Relaxed structures: BN

Sheets with different numbers of (0001) layers were taken from layered BN, stacked as in the bulk. Each sheet stands free in vacuum, and its atoms and in-plane lattice relaxed.

A sheet of BN (P63/mmc), 1 layer, relaxed in r2SCAN+rVV10 (VASP):
2
Lattice="2.5013 0 0 -1.2507 2.1662 0 0 0 13" pbc="T T F"
N 1.251 0.722 6.5
B 0 1.444 6.5

A sheet of BN (P63/mmc), 1 layer, relaxed in rev-vdW-DF2 (VASP):
2
Lattice="2.5094 0 0 -1.2547 2.1732 0 0 0 13" pbc="T T F"
N 1.255 0.724 6.5
B 0 1.449 6.5

A sheet of BN (P63/mmc), 1 layer, relaxed in LDA (GPAW):
2
Lattice="2.4877 0 0 -1.2439 2.1544 0 0 0 13" pbc="T T F"
N 1.244 0.718 6.5
B 0 1.436 6.5

A sheet of BN (P63/mmc), 2 layers, relaxed in r2SCAN+rVV10 (VASP):
4
Lattice="2.5018 0 0 -1.2509 2.1666 0 0 0 16.2507" pbc="T T F"
N 1.251 0.722 6.475
B 0 1.444 6.477
B 1.251 0.722 9.774
N 0 1.444 9.776

A sheet of BN (P63/mmc), 2 layers, relaxed in rev-vdW-DF2 (VASP):
4
Lattice="2.5101 0 0 -1.2551 2.1738 0 0 0 16.2507" pbc="T T F"
N 1.255 0.725 6.477
B 0 1.449 6.478
B 1.255 0.725 9.773
N 0 1.449 9.774

A sheet of BN (P63/mmc), 2 layers, relaxed in LDA (GPAW):
4
Lattice="2.4884 0 0 -1.2442 2.155 0 0 0 16.2507" pbc="T T F"
N 1.244 0.718 6.501
B 0 1.437 6.504
B 1.244 0.718 9.747
N 0 1.437 9.75

A sheet of BN (P63/mmc), 3 layers, relaxed in r2SCAN+rVV10 (VASP):
6
Lattice="2.502 0 0 -1.251 2.1668 0 0 0 19.5014" pbc="T T F"
N 1.251 0.722 6.468
B 0 1.445 6.471
B 1.251 0.722 9.751
N 0 1.445 9.751
N 1.251 0.722 13.033
B 0 1.445 13.031

A sheet of BN (P63/mmc), 3 layers, relaxed in rev-vdW-DF2 (VASP):
6
Lattice="2.5104 0 0 -1.2552 2.174 0 0 0 19.5014" pbc="T T F"
N 1.255 0.725 6.467
B 0 1.449 6.469
B 1.255 0.725 9.751
N 0 1.449 9.751
N 1.255 0.725 13.034
B 0 1.449 13.033

A sheet of BN (P63/mmc), 3 layers, relaxed in LDA (GPAW):
6
Lattice="2.4886 0 0 -1.2443 2.1552 0 0 0 19.5014" pbc="T T F"
N 1.244 0.718 6.5
B 0 1.437 6.502
B 1.244 0.718 9.751
N 0 1.437 9.751
N 1.244 0.718 13.002
B 0 1.437 12.999

A sheet of BN (P63/mmc), 5 layers, relaxed in r2SCAN+rVV10 (VASP):
10
Lattice="2.5021 0 0 -1.2511 2.1669 0 0 0 26.0028" pbc="T T F"
N 1.251 0.722 6.451
B 0 1.445 6.453
B 1.251 0.722 9.735
N 0 1.445 9.735
N 1.251 0.722 13.001
B 0 1.445 13.001
B 1.251 0.722 16.268
N 0 1.445 16.268
B 0 1.445 19.55
N 1.251 0.722 19.552

A sheet of BN (P63/mmc), 5 layers, relaxed in rev-vdW-DF2 (VASP):
10
Lattice="2.5106 0 0 -1.2553 2.1742 0 0 0 26.0028" pbc="T T F"
N 1.255 0.725 6.45
B 0 1.449 6.451
B 1.255 0.725 9.732
N 0 1.449 9.732
N 1.255 0.725 13.001
B 0 1.449 13.001
B 1.255 0.725 16.271
N 0 1.449 16.271
N 1.255 0.725 19.553
B 0 1.449 19.551

A sheet of BN (P63/mmc), 5 layers, relaxed in LDA (GPAW):
10
Lattice="2.4888 0 0 -1.2444 2.1553 0 0 0 26.0028" pbc="T T F"
N 1.244 0.718 6.479
B 0 1.437 6.481
B 1.244 0.718 9.738
N 0 1.437 9.739
N 1.244 0.718 13.001
B 0 1.437 13.001
B 1.244 0.718 16.264
N 0 1.437 16.264
N 1.244 0.718 19.524
B 0 1.437 19.522
